Relaxed structures: LiNbO3

The amount of B in LiNbO3 was varied, by putting it in place of one Li atom in cells of 40 and 20 atoms. In each cell the atoms and the lattice relaxed.

B substituting for Li in LiNbO3 (R-3), 12.5% B, relaxed in HSE06:
{"group": "R3", "cell": {"a": 10.373, "c": 14.501}, "sites": [["B", "3a", 0, 0, 0.9347], ["Li", "3a", 0, 0, 0.1429], ["Li", "9b", 0.0011, 0.5071, 0.8578], ["Li", "9b", 0.0034, 0.5086, 0.1344], ["Nb", "3a", 0, 0, 0.3369], ["Nb", "3a", 0, 0, 0.6376], ["Nb", "9b", 0.0026, 0.5096, 0.354], ["Nb", "9b", 0.1678, 0.8245, 0.9851], ["O", "9b", 0.0015, 0.1349, 0.9376], ["O", "9b", 0.002, 0.3189, 0.067], ["O", "9b", 0.0055, 0.8484, 0.7348], ["O", "9b", 0.0056, 0.8107, 0.0836], ["O", "9b", 0.0271, 0.1781, 0.585], ["O", "9b", 0.031, 0.6759, 0.5874], ["O", "9b", 0.1658, 0.0123, 0.2503], ["O", "9b", 0.1782, 0.6903, 0.0724]]}

B substituting for Li in LiNbO3 (R-3), 12.5% B, relaxed in PBEsol:
{"group": "R3", "cell": {"a": 10.353, "c": 14.344}, "sites": [["B", "3a", 0, 0, 0.9322], ["Li", "3a", 0, 0, 0.1413], ["Li", "9b", 0.0013, 0.5059, 0.8572], ["Li", "9b", 0.0023, 0.506, 0.1367], ["Nb", "3a", 0, 0, 0.3399], ["Nb", "3a", 0, 0, 0.6378], ["Nb", "9b", 0.0032, 0.5099, 0.3537], ["Nb", "9b", 0.1665, 0.8255, 0.9845], ["O", "9b", 0.0009, 0.1354, 0.9351], ["O", "9b", 0.0022, 0.3187, 0.0693], ["O", "9b", 0.0029, 0.8473, 0.7355], ["O", "9b", 0.0075, 0.8146, 0.0839], ["O", "9b", 0.027, 0.1797, 0.5836], ["O", "9b", 0.0316, 0.6761, 0.5843], ["O", "9b", 0.1622, 0.0094, 0.2519], ["O", "9b", 0.1776, 0.1553, 0.4073]]}

B substituting for Li in LiNbO3 (R-3), 12.5% B, relaxed in r2SCAN:
{"group": "R3", "cell": {"a": 10.39, "c": 14.355}, "sites": [["B", "3a", 0, 0, 0.9313], ["Li", "3a", 0, 0, 0.1422], ["Li", "9b", 0.0013, 0.5058, 0.8571], ["Li", "9b", 0.0025, 0.5067, 0.1367], ["Nb", "3a", 0, 0, 0.3411], ["Nb", "3a", 0, 0, 0.6369], ["Nb", "9b", 0.0031, 0.5102, 0.3547], ["Nb", "9b", 0.167, 0.8262, 0.9835], ["O", "9b", 0.0011, 0.1347, 0.9343], ["O", "9b", 0.0018, 0.3183, 0.0693], ["O", "9b", 0.0035, 0.8473, 0.7358], ["O", "9b", 0.0071, 0.8145, 0.0839], ["O", "9b", 0.0265, 0.179, 0.5837], ["O", "9b", 0.031, 0.6763, 0.585], ["O", "9b", 0.1629, 0.0098, 0.2519], ["O", "9b", 0.1776, 0.6895, 0.0735]]}

B substituting for Li in LiNbO3 (R-3), 12.5% B, relaxed in r2SCAN+D3(BJ):
{"group": "R3", "cell": {"a": 10.348, "c": 14.184}, "sites": [["B", "3a", 0, 0, 0.9292], ["Li", "3a", 0, 0, 0.1426], ["Li", "9b", 0.0008, 0.5049, 0.8568], ["Li", "9b", 0.0024, 0.5058, 0.1374], ["Nb", "3a", 0, 0, 0.3424], ["Nb", "3a", 0, 0, 0.6366], ["Nb", "9b", 0.0032, 0.51, 0.3551], ["Nb", "9b", 0.1672, 0.8265, 0.983], ["O", "9b", 0.0005, 0.135, 0.9324], ["O", "9b", 0.0021, 0.3187, 0.0708], ["O", "9b", 0.0027, 0.8471, 0.7366], ["O", "9b", 0.0075, 0.8163, 0.0841], ["O", "9b", 0.0261, 0.1798, 0.5831], ["O", "9b", 0.0303, 0.6764, 0.5842], ["O", "9b", 0.162, 0.0086, 0.2516], ["O", "9b", 0.1768, 0.6895, 0.0747]]}

B substituting for Li in LiNbO3 (R-3), 25% B, relaxed in HSE06 (doubtful: the cells may differ in a second way, such as a distortion that only some of them made, so their differences needn't come from the stated change):
20
Lattice="-5.228 0.0155 -0.3422 -2.608 -4.4248 0.0289 -1.9503 -1.9128 9.9137" pbc="T T T"
Nb -3.144 -1.657 0.133
O -6.534 -4.52 0.798
O -4.166 -3.028 0.873
O -1.499 -1.765 1.011
Li -3.222 -4.569 1.734
O -5.704 -2.95 3.57
B -4.316 -2.933 3.65
O -3.597 -4.131 3.717
O -3.647 -1.718 3.759
Nb -6.987 -4.212 4.77
Nb -1.801 -1.596 4.886
O -8.24 -5.512 5.642
O -5.521 -4.494 5.817
O -2.585 -2.832 6.223
Li -4.304 -3.625 7.102
Li -2.312 -2.16 8.069
O -6.632 -3.721 8.589
O -4.34 -2.2 8.602
O -4.072 -4.889 8.733
Nb -7.677 -5.044 9.366

B substituting for Li in LiNbO3 (R-3), 25% B, relaxed in PBEsol (doubtful: the cells may differ in a second way, such as a distortion that only some of them made, so their differences needn't come from the stated change):
20
Lattice="-5.2095 0.0176 -0.3553 -2.5895 -4.4106 -0.0845 -1.9021 -1.6756 9.6853" pbc="T T T"
Nb -3.092 -1.576 0.098
O -6.474 -4.432 0.683
O -4.125 -2.965 0.812
O -1.434 -1.697 0.971
Li -3.159 -4.511 1.598
O -5.695 -2.915 3.392
O -3.579 -4.102 3.55
B -4.302 -2.893 3.478
O -3.635 -1.674 3.617
Nb -6.957 -4.205 4.579
Nb -1.783 -1.558 4.752
O -5.581 -1.154 5.518
O -5.482 -4.486 5.64
O -2.619 -2.829 6.03
Li -4.426 -3.265 6.86
Li -2.261 -1.841 7.789
O -6.488 -3.369 8.283
O -3.988 -4.553 8.433
O -4.228 -1.863 8.364
Nb -7.567 -4.706 9.042

B substituting for Li in LiNbO3 (R-3), 25% B, relaxed in r2SCAN (doubtful: the cells may differ in a second way, such as a distortion that only some of them made, so their differences needn't come from the stated change):
20
Lattice="-5.2288 0.0202 -0.3532 -2.5976 -4.4243 -0.0737 -1.9127 -1.7018 9.69" pbc="T T T"
Nb -3.108 -1.578 0.123
O -6.502 -4.446 0.703
O -4.136 -2.974 0.821
O -1.446 -1.7 0.985
Li -3.172 -4.524 1.606
O -5.698 -2.937 3.394
O -3.584 -4.114 3.546
B -4.309 -2.911 3.474
O -3.645 -1.692 3.61
Nb -6.979 -4.218 4.591
Nb -1.79 -1.585 4.747
O -5.612 -1.158 5.511
O -5.505 -4.505 5.648
O -2.625 -2.845 6.046
Li -4.436 -3.301 6.874
Li -2.277 -1.87 7.802
O -6.53 -3.398 8.304
O -4.009 -4.589 8.449
O -4.254 -1.888 8.376
Nb -7.603 -4.741 9.049

B substituting for Li in LiNbO3 (R-3), 25% B, relaxed in r2SCAN+D3(BJ) (doubtful: the cells may differ in a second way, such as a distortion that only some of them made, so their differences needn't come from the stated change):
20
Lattice="-5.2054 0.0156 -0.3545 -2.5853 -4.404 -0.1421 -1.8871 -1.5511 9.4514" pbc="T T T"
Nb -3.07 -1.519 0.113
O -6.454 -4.38 0.641
O -4.103 -2.923 0.786
O -1.408 -1.65 0.97
Li -3.125 -4.473 1.492
O -5.674 -2.927 3.251
B -4.287 -2.892 3.32
O -3.559 -4.094 3.396
O -3.631 -1.673 3.475
Nb -6.951 -4.211 4.432
Nb -1.778 -1.579 4.609
O -5.584 -1.214 5.411
O -5.481 -4.507 5.494
O -2.647 -2.844 5.869
Li -4.525 -3.055 6.64
Li -2.247 -1.637 7.537
O -6.446 -3.165 8.037
O -3.964 -4.365 8.187
O -4.185 -1.671 8.152
Nb -7.529 -4.515 8.76
